Relaxed structures: LiLa2CuO2Se2

In LiLa2CuO2Se2, every Cu atom was replaced by Ag or Au. Each began in the structure of LiLa2CuO2Se2, and the atoms and the lattice relaxed within its symmetry.

LiLa2CuO2Se2 (P-4m2), relaxed in r2SCAN+D3(BJ)-ATM:
{"group": "P-4m2", "cell": {"a": 4.063, "c": 8.806}, "sites": [["Cu", "1b", 0.5, 0.5, 0], ["La", "2g", 0, 0.5, 0.3607], ["Li", "1a", 0, 0, 0], ["O", "1c", 0.5, 0.5, 0.5], ["O", "1d", 0, 0, 0.5], ["Se", "2g", 0, 0.5, 0.8345]]}

LiLa2AgO2Se2 (P-4m2), relaxed in r2SCAN+D3(BJ)-ATM:
{"group": "P-4m2", "cell": {"a": 4.105, "c": 9.165}, "sites": [["Ag", "1b", 0.5, 0.5, 0], ["La", "2g", 0, 0.5, 0.3681], ["Li", "1a", 0, 0, 0], ["O", "1c", 0.5, 0.5, 0.5], ["O", "1d", 0, 0, 0.5], ["Se", "2g", 0, 0.5, 0.816]]}
